Crystal record: AgAu3Bi4O8 (R-3m)

This crystal was derived from AgInO2 (R-3m) by replacing 75% of the Ag by Au in an ordered pattern, then replacing In by Bi.

How was it computed?
The geometry is from HSE06 (our DFT code, 420 eV cutoff) under symmetry constraints. Single-point runs followed with G0W0@r2SCAN (VASP).

Computing times, on virtual CPUs of a shared AMD EPYC server
Method | k-points | One run
HSE06 (our DFT code) | 5×5×5 | 50 s on 8 CPUs
HSE06 (VASP) | 3×3×3 | not given
r2SCAN (our DFT code) | 5×5×5 | 76 s on 1 CPU
r2SCAN+D3(BJ) (VASP) | 5×5×5 | not given
TASK (VASP) | 5×5×5 | not given
Hartree-Fock+SOC (our DFT code) | 3×3×3 | 8 min on 8 CPUs
G0W0@r2SCAN (VASP) | 2×2×2 | not given
evGW@r2SCAN (VASP) | 2×2×2 | not given
One run is the wall time to compute the 16-atom cell from scratch, at fixed geometry with those k-points, plus any analysis of its bands, orbitals and charges, which differs between methods. Semilocal runs correct the energies, forces and stresses of HSE06 (VASP) for a coarse k-mesh, and a single run's time leaves them out.

A machine-learned potential finds that this structure, once disturbed, distorts and gains at least 46 meV per atom. The G0W0@r2SCAN gap is rough, as its basis and k-mesh aren't fully converged. Spin-orbit coupling is left out of the properties listed below, though the crystal holds Bi.

Where are the atoms?
The crystal is trigonal (R-3m). Its primitive cell in POSCAR format:
AgAu3Bi4O8
1.0
-3.7085 -6.4233 0
-3.7085 6.4233 0
0 -4.2822 -6.1733
O Au Ag Bi
8 3 1 4
Direct
0.6107 0.8926 0.6745
0.612 0.388 0.664
0.1074 0.8926 0.6745
0.1074 0.3893 0.6745
0.8926 0.1074 0.3255
0.8926 0.6107 0.3255
0.3893 0.1074 0.3255
0.388 0.612 0.336
0 0 0
0 0.5 0
0.5 0 0
0.5 0.5 0
0.5 0 0.5
0.5 0.5 0.5
0 0 0.5
0 0.5 0.5

What does the calculation predict?
Band gap (eV): HSE06 gives 1.62, G0W0@r2SCAN gives 1.27
Formation energy (eV/atom): HSE06 gives −0.609
Volume per atom (Å³): HSE06 gives 18.38

In HSE06 the gap is direct; the valence edge is mainly O p and Au d; the conduction edge is mainly Bi p. In VASP, HSE06 gives a formation energy of −0.661 eV/atom. evGW@r2SCAN tends to overestimate gaps. The self-consistent evGW@r2SCAN in the program VASP gives a band gap of 1.45 eV. Hartree-Fock typically makes a semiconductor's gap 5.9 eV too wide. Hartree-Fock+SOC in our DFT code disagrees on the band gap, giving 7.52 eV. Local-orbital LDA in the program GPAW disagrees on the band gap, giving 0.46 eV.

What is known of its stability?
At 0 K, PBEsol in our DFT code finds it unstable, with imaginary vibration at the zone centre (down to 153i cm⁻¹).